Relaxed structures: ScGe2SbTe5

The amount of Tl in ScGe2SbTe5 was varied, by putting it in place of one Ge atom (site 1 of 2) in cells of 36 and 18 atoms. In each cell the atoms and the lattice relaxed.

Tl substituting for Ge (site 1 of 2) in ScGe2SbTe5 (P3m1), 12.5% Tl, relaxed in rev-vdW-DF2 (VASP):
{"group": "P3m1", "cell": {"a": 8.45, "c": 17.191}, "sites": [["Ge", "1c", "2/3", "1/3", 0.8891], ["Ge", "3d", 0.0034, 0.5017, 0.1092], ["Ge", "3d", 0.1675, 0.335, 0.8986], ["Sb", "1b", "1/3", "2/3", 0.3221], ["Sb", "3d", 0.3365, 0.1682, 0.3303], ["Sc", "1b", "1/3", "2/3", 0.6787], ["Sc", "3d", 0.3325, 0.1662, 0.6813], ["Te", "1a", 0, 0, 0.4276], ["Te", "1a", 0, 0, 0.7837], ["Te", "1b", "1/3", "2/3", 0.9924], ["Te", "1c", "2/3", "1/3", 0.1983], ["Te", "1c", "2/3", "1/3", 0.5916], ["Te", "3d", 0.0005, 0.5003, 0.428], ["Te", "3d", 0.0041, 0.5021, 0.781], ["Te", "3d", 0.1658, 0.3317, 0.5895], ["Te", "3d", 0.1727, 0.3454, 0.2036], ["Te", "3d", 0.3485, 0.1743, 0.9857], ["Tl", "1a", 0, 0, 0.0952]]}

Tl substituting for Ge (site 1 of 2) in ScGe2SbTe5 (P3m1), 25% Tl, relaxed in rev-vdW-DF2 (VASP):
18
Lattice="2.1001 -3.6375 0 -4.2002 0 0 0 0 -35.225" pbc="T T T"
Te 0 0 -34.613
Ge 0 -2.425 -33.096
Te -2.1 -1.212 -30.98
Sc 0 0 -29.289
Te 0 -2.425 -27.683
Te -2.1 -1.212 -24.986
Sb 0 0 -23.263
Te 0 -2.425 -21.06
Ge -2.1 -1.212 -19.459
Te 0 0 -17.576
Ge 0 -2.425 -15.942
Te -2.1 -1.212 -14.055
Sc 0 0 -12.254
Te 0 -2.425 -10.716
Te -2.1 -1.212 -7.764
Sb 0 0 -6.008
Te 0 -2.425 -4.03
Tl -2.1 -1.212 -1.865
